Relaxed structures: Ba4CaO5

In Ba4CaO5, every Ca atom was replaced by Cd or Pb. Each began in the structure of Ba4CaO5, and the atoms and the lattice relaxed within its symmetry.

Ba4PbO5 (I4/mmm), held on the lattice of Ba4CaO5, relaxed in PBE (VASP):
{"group": "I4/mmm", "cell": {"a": 3.892, "c": 27.509}, "sites": [["Ba", "4e", 0, 0, 0.0957], ["Ba", "4e", 0, 0, 0.3008], ["O", "2a", 0, 0, 0], ["O", "4e", 0, 0, 0.2002], ["O", "4e", 0, 0, 0.404], ["Pb", "2b", 0, 0, 0.5]]}
